Crystal record: Al5InAs5P (Cm)

Al5InAs5P was modelled from InP (F-43m) by replacing 83.3% of the In by Al in an ordered pattern, then replacing 83.3% of the P by As in an ordered pattern.

VASP relaxed the cell in PBEsol, with PBE PAW potentials (Al, P, As, In_d), a 450 eV cutoff, Gaussian smearing of 0.02 eV. That geometry also served for the hybrid HSE06 (VASP). A copy was also relaxed with the machine-learned potential MACE-MPA-0+D3(BJ).

Computing times, on virtual CPUs of a shared server
Method | k-points | One run
PBEsol (VASP) | 5×5×4 | 3.7 min on 1 CPU
HSE06 (VASP) | 3×3×2 | 9.5 min on 2 CPUs
MACE-MPA-0+D3(BJ) | n/a | under 1 s on 1 CPU
One run is the wall time to compute the 12-atom cell from scratch, at fixed geometry with those k-points, plus any analysis of its bands, orbitals and charges, which differs between methods.

The HSE06 k-mesh misses a band edge, which was reached by a step of 0.30 eV along the PBEsol bands. The formation energy's elemental references include orthorhombic P.

The crystal is monoclinic (Cm). Its primitive cell in extended XYZ format, in Å:
12
Lattice="-2.8588 -5.7093 -2.8588 -2.8512 2.8547 5.71 -2.8528 5.7033 -2.8528" pbc="T T T"
As -4.36 -1.367 -4.193
As -1.453 1.435 1.441
As -4.266 1.435 4.254
As -4.191 1.488 -1.503
As -4.216 -1.51 1.492
P -4.345 4.217 1.363
Al -0.031 0.001 0.02
Al -2.897 2.88 0.048
Al -5.678 5.667 0.03
Al -5.659 2.88 2.811
Al -2.837 -2.854 -0.033
In -5.735 -0.026 -0.028

Property | PBEsol | HSE06 | MACE-MPA-0+D3(BJ)
Band gap (eV) | 1.37 | 2.15 | n/a
Formation energy (eV/atom) | −0.411 | n/a | −0.400
Volume per atom (Å³) | 23.25 | n/a | 23.12
Bulk modulus (GPa) | n/a | n/a | 87

In PBEsol the gap is indirect; the valence edge is mainly As p; the conduction edge is mainly Al p and As s.

At 0 K, MACE-MPA-0+D3(BJ) finds no imaginary vibration at the zone centre.